Hf2ZrCN2 (C2/m)

This crystal was built from Hf2ZrCN2 (C2; itself made from HfN by substitution) by rearranging the Zr and Hf atoms into a pattern of space group C2/m.

Method
VASP relaxed the cell in PBE, with PBE PAW potentials (C, N, Zr_sv, Hf_pv), a 520 eV cutoff, Gaussian smearing of 0.1 eV. A copy was also relaxed with the machine-learned potential PET-OMAD-S.

Computing times, on virtual CPUs of a shared server
Method | k-points | One run
PBE (VASP) | 7×7×6 | 4.5 min on 2 CPUs
r2SCAN (VASP) | 7×7×6 | 5.7 min on 4 CPUs
PET-OMAD-S | n/a | under 1 s on 1 CPU
One run is the wall time to compute the 12-atom cell from scratch, at fixed geometry with those k-points, plus any analysis of its bands, orbitals and charges, which differs between methods.

The density of states is a broadened average over interpolated bands, and can be 20% or more from the value at the Fermi level itself. The formation energy's elemental references include diamond-cubic C. The k-mesh alone can make changes of about 3% in the density of states, so its trend here is hardly resolved.

Structure
The crystal is monoclinic, C2/m (No. 12), with a = 5.621 Å, b = 9.757 Å, c = 5.625 Å, β = 109.3°. Its sites are C 4i (0.246, 0, 0.247); N 8j (0.250, 0.336, 0.244); Hf 2c (0, 0, 1/2), 2b (0, 1/2, 0), 4g (0, 0.164, 0); Zr 4h (0, 0.336, 1/2).

Properties
Method | Formation energy (eV/atom) | Volume per atom (Å³) | Bulk modulus (GPa) | Density of states within 0.4 eV of E_F (states/eV per atom)
PBE | −1.556 | 12.13 | n/a | 0.26
PET-OMAD-S | −1.697 | 11.80 | 241 | n/a

It has no band gap in PBE, and the states at the Fermi level are mainly Hf d and Zr d.

Stability
At 0 K, PET-OMAD-S finds no imaginary vibration at the zone centre.